Relaxed structures: C4H12Br4FeAs

Shear strain was applied to C4H12Br4FeAs between [001] and [110]. The strain is the decrease of the right angle between them, in hundredths of a radian. Indices refer to the conventional cell of the ordered crystal (F-43m). Only the atoms relaxed in the strained cells.

C4H12Br4FeAs (F-43m), +1.5% shear strain between [001] and [110], spin-polarized, relaxed in HSE06+D3 (VASP):
{"group": "Cm", "cell": {"a": 13.581, "b": 7.897, "c": 7.897, "beta": 124.69}, "sites": [["As", "2a", 0.2499, 0.5, 0.2498], ["Br", "2a", 0.1278, 0, 0.8717], ["Br", "2a", 0.1302, 0, 0.3893], ["Br", "4b", 0.3714, 0.2425, 0.8707], ["C", "2a", 0.1499, 0.5, 0.348], ["C", "2a", 0.1526, 0.5, 0.9559], ["C", "4b", 0.3486, 0.3027, 0.3477], ["Fe", "2a", 0.2502, 0, 0.7505], ["H", "2a", 0.2071, 0.5, 0.5157], ["H", "2a", 0.2113, 0.5, 0.9033], ["H", "4b", 0.0945, 0.3867, 0.2906], ["H", "4b", 0.0972, 0.3866, 0.9033], ["H", "4b", 0.2907, 0.1918, 0.2898], ["H", "4b", 0.4031, 0.3049, 0.5153], ["H", "4b", 0.405, 0.3054, 0.2905]]}

C4H12Br4FeAs (F-43m), +1.5% shear strain between [001] and [110], spin-polarized, relaxed in rVV10 (our DFT code):
{"group": "Cm", "cell": {"a": 13.297, "b": 7.732, "c": 7.732, "beta": 124.69}, "sites": [["As", "2a", 0.25, 0, 0.75], ["Br", "2a", 0.3736, 0.5, 0.6232], ["Br", "2a", 0.3765, 0.5, 0.1254], ["Br", "4b", 0.1248, 0.2497, 0.1254], ["C", "2a", 0.3515, 0, 0.0553], ["C", "2a", 0.3535, 0, 0.6473], ["C", "4b", 0.1475, 0.2049, 0.6488], ["Fe", "2a", 0.2499, 0.5, 0.2501], ["H", "2a", 0.2909, 0, 0.1087], ["H", "2a", 0.2941, 0, 0.4751], ["H", "4b", 0.0896, 0.2008, 0.7076], ["H", "4b", 0.092, 0.2024, 0.4765], ["H", "4b", 0.2075, 0.3184, 0.7095], ["H", "4b", 0.4083, 0.1167, 0.108], ["H", "4b", 0.4102, 0.1167, 0.7067]]}

C4H12Br4FeAs (F-43m), +1.5% shear strain between [001] and [110], spin-polarized, relaxed in r2SCAN+D3(BJ) (our DFT code):
{"group": "Cm", "cell": {"a": 13.387, "b": 7.784, "c": 7.784, "beta": 124.69}, "sites": [["As", "2a", 0.2499, 0.5, 0.2499], ["Br", "2a", 0.1258, 0, 0.873], ["Br", "2a", 0.1284, 0, 0.3835], ["Br", "4b", 0.3731, 0.246, 0.8724], ["C", "2a", 0.1486, 0.5, 0.3499], ["C", "2a", 0.151, 0.5, 0.9515], ["C", "4b", 0.3501, 0.2997, 0.3491], ["Fe", "2a", 0.2501, 0, 0.7501], ["H", "2a", 0.2068, 0.5, 0.5199], ["H", "2a", 0.2105, 0.5, 0.8982], ["H", "4b", 0.0925, 0.385, 0.2917], ["H", "4b", 0.0948, 0.385, 0.8985], ["H", "4b", 0.2913, 0.1874, 0.2901], ["H", "4b", 0.4053, 0.3019, 0.5191], ["H", "4b", 0.4073, 0.3028, 0.2911]]}

C4H12Br4FeAs (F-43m), +3% shear strain between [001] and [110], spin-polarized, relaxed in HSE06+D3 (VASP):
{"group": "Cm", "cell": {"a": 13.484, "b": 7.897, "c": 7.898, "beta": 124.11}, "sites": [["As", "2a", 0.25, 0.5, 0.2501], ["Br", "2a", 0.1264, 0, 0.8707], ["Br", "2a", 0.1313, 0, 0.3906], ["Br", "4b", 0.3713, 0.2424, 0.8689], ["C", "2a", 0.1493, 0.5, 0.349], ["C", "2a", 0.1533, 0.5, 0.9583], ["C", "4b", 0.3487, 0.3027, 0.3466], ["Fe", "2a", 0.2501, 0, 0.7496], ["H", "2a", 0.206, 0.5, 0.5155], ["H", "2a", 0.2124, 0.5, 0.9053], ["H", "4b", 0.0938, 0.3866, 0.2923], ["H", "4b", 0.0978, 0.3867, 0.9065], ["H", "4b", 0.2908, 0.1918, 0.2888], ["H", "4b", 0.4025, 0.3044, 0.513], ["H", "4b", 0.4057, 0.3059, 0.2895]]}

C4H12Br4FeAs (F-43m), +3% shear strain between [001] and [110], spin-polarized, relaxed in rVV10 (our DFT code):
{"group": "Cm", "cell": {"a": 13.203, "b": 7.732, "c": 7.733, "beta": 124.11}, "sites": [["As", "2a", 0.2501, 0, 0.75], ["Br", "2a", 0.3721, 0.5, 0.6211], ["Br", "2a", 0.3778, 0.5, 0.126], ["Br", "4b", 0.1249, 0.2497, 0.1265], ["C", "2a", 0.3507, 0, 0.0531], ["C", "2a", 0.3544, 0, 0.6467], ["C", "4b", 0.1475, 0.205, 0.65], ["Fe", "2a", 0.2499, 0.5, 0.2505], ["H", "2a", 0.2897, 0, 0.1069], ["H", "2a", 0.2954, 0, 0.4757], ["H", "4b", 0.0885, 0.2, 0.708], ["H", "4b", 0.093, 0.2032, 0.479], ["H", "4b", 0.2075, 0.3184, 0.7112], ["H", "4b", 0.4075, 0.1167, 0.1052], ["H", "4b", 0.4111, 0.1167, 0.7053]]}

C4H12Br4FeAs (F-43m), +3% shear strain between [001] and [110], spin-polarized, relaxed in r2SCAN+D3(BJ) (our DFT code):
{"group": "Cm", "cell": {"a": 13.292, "b": 7.784, "c": 7.785, "beta": 124.11}, "sites": [["As", "2a", 0.25, 0.5, 0.25], ["Br", "2a", 0.1244, 0, 0.8726], ["Br", "2a", 0.1297, 0, 0.3856], ["Br", "4b", 0.3729, 0.2461, 0.8712], ["C", "2a", 0.1479, 0.5, 0.3508], ["C", "2a", 0.1517, 0.5, 0.9538], ["C", "4b", 0.3502, 0.2997, 0.3477], ["Fe", "2a", 0.25, 0, 0.7499], ["H", "2a", 0.2056, 0.5, 0.5195], ["H", "2a", 0.2117, 0.5, 0.9001], ["H", "4b", 0.0917, 0.385, 0.2933], ["H", "4b", 0.0955, 0.385, 0.9015], ["H", "4b", 0.2914, 0.1874, 0.2889], ["H", "4b", 0.4047, 0.3015, 0.5165], ["H", "4b", 0.408, 0.3033, 0.2899]]}

C4H12Br4FeAs (F-43m), +4.5% shear strain between [001] and [110], spin-polarized, relaxed in HSE06+D3 (VASP):
{"group": "Cm", "cell": {"a": 13.388, "b": 7.897, "c": 7.899, "beta": 123.54}, "sites": [["As", "2a", 0.25, 0.5, 0.25], ["Br", "2a", 0.1246, 0, 0.8701], ["Br", "2a", 0.133, 0, 0.3933], ["Br", "4b", 0.3712, 0.2424, 0.8684], ["C", "2a", 0.1487, 0.5, 0.3499], ["C", "2a", 0.1538, 0.5, 0.9602], ["C", "4b", 0.3487, 0.3027, 0.345], ["Fe", "2a", 0.25, 0, 0.7499], ["H", "2a", 0.2052, 0.5, 0.5152], ["H", "2a", 0.2132, 0.5, 0.9066], ["H", "4b", 0.0933, 0.3866, 0.2941], ["H", "4b", 0.0983, 0.3867, 0.9092], ["H", "4b", 0.2908, 0.1918, 0.2874], ["H", "4b", 0.4019, 0.304, 0.5103], ["H", "4b", 0.4065, 0.3063, 0.288]]}

C4H12Br4FeAs (F-43m), +4.5% shear strain between [001] and [110], spin-polarized, relaxed in rVV10 (our DFT code):
{"group": "Cm", "cell": {"a": 13.108, "b": 7.732, "c": 7.734, "beta": 123.54}, "sites": [["As", "2a", 0.25, 0, 0.7501], ["Br", "2a", 0.3712, 0.5, 0.6188], ["Br", "2a", 0.3788, 0.5, 0.1254], ["Br", "4b", 0.1249, 0.2497, 0.1274], ["C", "2a", 0.3497, 0, 0.051], ["C", "2a", 0.3555, 0, 0.6468], ["C", "4b", 0.1474, 0.2049, 0.6511], ["Fe", "2a", 0.25, 0.5, 0.2505], ["H", "2a", 0.288, 0, 0.1048], ["H", "2a", 0.2972, 0, 0.477], ["H", "4b", 0.0882, 0.2002, 0.7098], ["H", "4b", 0.0932, 0.2028, 0.4812], ["H", "4b", 0.2074, 0.3183, 0.711], ["H", "4b", 0.4065, 0.1167, 0.1025], ["H", "4b", 0.4122, 0.1167, 0.7048]]}

C4H12Br4FeAs (F-43m), +4.5% shear strain between [001] and [110], spin-polarized, relaxed in r2SCAN+D3(BJ) (our DFT code):
{"group": "Cm", "cell": {"a": 13.197, "b": 7.784, "c": 7.786, "beta": 123.54}, "sites": [["As", "2a", 0.25, 0.5, 0.25], ["Br", "2a", 0.123, 0, 0.8722], ["Br", "2a", 0.1312, 0, 0.3879], ["Br", "4b", 0.3729, 0.2461, 0.8705], ["C", "2a", 0.1469, 0.5, 0.3509], ["C", "2a", 0.1526, 0.5, 0.9558], ["C", "4b", 0.3503, 0.2997, 0.3466], ["Fe", "2a", 0.25, 0, 0.7499], ["H", "2a", 0.204, 0.5, 0.5185], ["H", "2a", 0.213, 0.5, 0.9019], ["H", "4b", 0.0908, 0.385, 0.294], ["H", "4b", 0.0964, 0.3851, 0.9042], ["H", "4b", 0.2915, 0.1874, 0.2873], ["H", "4b", 0.4038, 0.3008, 0.5142], ["H", "4b", 0.4091, 0.3039, 0.2895]]}
